Relaxed structures: Zn2SSe

In Zn2SSe, one Se atom in 7 was replaced by P, Cl or As. All runs used one cell of 28 atoms, in which the atoms and the lattice relaxed.

P substituting for Se in Zn2SSe (R3m), 1 in 7, relaxed in PBE (Quantum ESPRESSO):
{"group": "R3", "cell": {"a": 10.367, "c": 19.431}, "sites": [["P", "3a", 0, 0, 0.9802], ["S", "3a", 0, 0, 0.4825], ["S", "9b", 0.0474, 0.8091, 0.1488], ["S", "9b", 0.1432, 0.4294, 0.4819], ["Se", "9b", 0.049, 0.8088, 0.6478], ["Se", "9b", 0.144, 0.4268, 0.9813], ["Zn", "3a", 0, 0, 0.3621], ["Zn", "3a", 0, 0, 0.8607], ["Zn", "9b", 0.0442, 0.8205, 0.0273], ["Zn", "9b", 0.0491, 0.8095, 0.5198], ["Zn", "9b", 0.1423, 0.4286, 0.8532], ["Zn", "9b", 0.143, 0.4277, 0.3615]]}

Cl substituting for Se in Zn2SSe (R3m), 1 in 7, relaxed in PBE (Quantum ESPRESSO):
{"group": "R3", "cell": {"a": 10.513, "c": 19.506}, "sites": [["Cl", "3a", 0, 0, 0.9845], ["S", "3a", 0, 0, 0.4824], ["S", "9b", 0.0479, 0.8113, 0.1496], ["S", "9b", 0.1429, 0.4271, 0.4833], ["Se", "9b", 0.0501, 0.8112, 0.648], ["Se", "9b", 0.1417, 0.4276, 0.9811], ["Zn", "3a", 0, 0, 0.3613], ["Zn", "3a", 0, 0, 0.8418], ["Zn", "9b", 0.0454, 0.8089, 0.5195], ["Zn", "9b", 0.0501, 0.7992, 0.0306], ["Zn", "9b", 0.143, 0.4274, 0.8527], ["Zn", "9b", 0.1441, 0.4277, 0.3619]]}

As substituting for Se in Zn2SSe (R3m), 1 in 7, relaxed in PBE (Quantum ESPRESSO):
{"group": "R3", "cell": {"a": 10.4, "c": 19.498}, "sites": [["As", "3a", 0, 0, 0.551], ["S", "3a", 0, 0, 0.0539], ["S", "9b", 0.0478, 0.8084, 0.7213], ["S", "9b", 0.142, 0.428, 0.0524], ["Se", "9b", 0.0485, 0.8096, 0.2193], ["Se", "9b", 0.1444, 0.4279, 0.5525], ["Zn", "3a", 0, 0, 0.4274], ["Zn", "3a", 0, 0, 0.9335], ["Zn", "9b", 0.0458, 0.8142, 0.6005], ["Zn", "9b", 0.0498, 0.8105, 0.0917], ["Zn", "9b", 0.142, 0.4271, 0.9323], ["Zn", "9b", 0.1424, 0.4281, 0.4246]]}
